Computed properties of Nb6IrRh (Pm-3)

This crystal was modelled from Nb3Rh (Pm-3n) by replacing 50% of the Rh by Ir in an ordered pattern.

r2SCAN: meta-GGA DFT (VASP), gave the structure
PBEsol: plane-wave DFT (Quantum ESPRESSO), relaxed for itself

Computing times, on virtual CPUs of a shared Intel Xeon server
Method | k-points | One run
r2SCAN (VASP) | 8×8×8 | not given
PBEsol (Quantum ESPRESSO) | 8×8×8 | 2 min on 8 CPUs
SCAN (VASP) | 8×8×8 | not given
SCAN+rVV10 (VASP) | 8×8×8 | not given
HSE06 (VASP) | 6×6×6 | not given
One run is the wall time to compute the 8-atom cell from scratch, at fixed geometry with those k-points, plus any analysis of its bands, orbitals and charges, which differs between methods. HSE06 (VASP) takes its exact exchange from every second k-point along each axis.

The thermal expansion is from quasi-harmonic theory to first order, for the perfect crystal. Against 74 measured crystals, r2SCAN's mean coefficient was typically 10% off, and one time in ten 30% or more. PBEsol's was no worse, at 9% and 21%. The phonons were computed in supercells, with k-meshes of their own and a smearing of 0.3 eV. The learned potential's expansion is only a rough guide: typically 10% off PBEsol's, and at times a third or more. A metal's electrons add a small part, which the learned potential leaves out. The heat capacity is that of harmonic phonons and any free electrons at the static lattice, with the work of expansion. Against 65 measured crystals, the heat capacity in r2SCAN or PBEsol was typically 1.5% off, and one time in ten 5% or more.

The crystal is cubic (Pm-3). Its primitive cell in extended XYZ format, in Å:
8
Lattice="5.1472 0 0 0 5.1472 0 0 0 5.1472" pbc="T T T"
Nb 1.285 0 2.574
Nb 3.862 0 2.574
Nb 2.574 3.862 0
Nb 2.574 1.285 0
Nb 0 2.574 3.862
Nb 0 2.574 1.285
Ir 0 0 0
Rh 2.574 2.574 2.574

Property | Method and value
Formation energy (eV/atom) | r2SCAN gives −0.414, PBEsol gives −0.356
Volume per atom (Å³) | r2SCAN gives 17.05, PBEsol gives 16.66
Mean linear thermal expansion coefficient at 300 K (10⁻⁶/K) | r2SCAN gives 5.51, PBEsol gives 5.56
Heat capacity at constant pressure at 300 K (J/(K·mol of atoms)) | r2SCAN gives 24.2, PBEsol gives 24.3

It has no band gap in r2SCAN, and the states at the Fermi level are mainly Nb d. It has none in HSE06 either.

The measured lattice constant a is 5.1349 Å (quoted by Roberts, 1969; on samples of about this composition whose sites are disordered), while r2SCAN gives 5.147 Å for the parent's cell size.

At 0 K, r2SCAN finds no imaginary vibration at the zone centre.